Computed properties of InB6P2Sb5 (R3m)

This crystal was derived from InGa6As2Sb5 (R3m; itself made from GaSb by substitution) by replacing As by P, then replacing Ga by B.

How was it computed?
VASP relaxed the cell in PBEsol, with PBE PAW potentials (B, P, In_d, Sb), a 520 eV cutoff, Gaussian smearing of 0.1 eV. A copy was also relaxed with the machine-learned potential MACE-MPA-0.

Computing times, on virtual CPUs of a shared server
Method | k-points | One run
PBEsol (VASP) | 9×9×9 | 4.7 min on 4 CPUs
revTPSS (VASP) | 9×9×9 | 12 min on 8 CPUs
MACE-MPA-0 | n/a | under 1 s on 1 CPU
One run is the wall time to compute the 14-atom cell from scratch, at fixed geometry with those k-points, plus any analysis of its bands, orbitals and charges, which differs between methods.

An atom moved by 1.3 Å as the cell relaxed, so its bonds may not be those that it was built with. A machine-learned potential finds that this structure, once disturbed, distorts and gains at least 6 meV per atom. The density of states is a broadened average over interpolated bands, and can be 20% or more from the value at the Fermi level itself. The formation energy's elemental references include orthorhombic P.

Where are the atoms?
Trigonal, R3m (No. 160, hexagonal axes), with a = 3.491 Å, c = 71.572 Å
B 3a (0, 0, 0.9816), 3a (0, 0, 0.2707), 3a (0, 0, 0.5685), 3a (0, 0, 0.8663), 3a (0, 0, 0.1563), 3a (0, 0, 0.4464)
P 3a (0, 0, 0.5959), 3a (0, 0, 0.8932)
In 3a (0, 0, 0.7238)
Sb 3a (0, 0, 0.3028), 3a (0, 0, 0.1874), 3a (0, 0, 0.4774), 3a (0, 0, 0.7667), 3a (0, 0, 0.0129)

What is known of its stability?
At 0 K, MACE-MPA-0 finds it unstable, with imaginary vibration in a supercell of 56 atoms (down to 88i cm⁻¹). In PBEsol it is unstable against its elements.

What does the calculation predict?
Property | Method and value
Formation energy (eV/atom) | PBEsol gives 0.250, MACE-MPA-0 gives 0.253
Volume per atom (Å³) | PBEsol gives 17.99, MACE-MPA-0 gives 18.69
Bulk modulus (GPa) | MACE-MPA-0 gives 50
Density of states within 0.4 eV of E_F (states/eV per atom) | PBEsol gives 0.17

It has no band gap in PBEsol, and the states at the Fermi level are mainly Sb p and B p.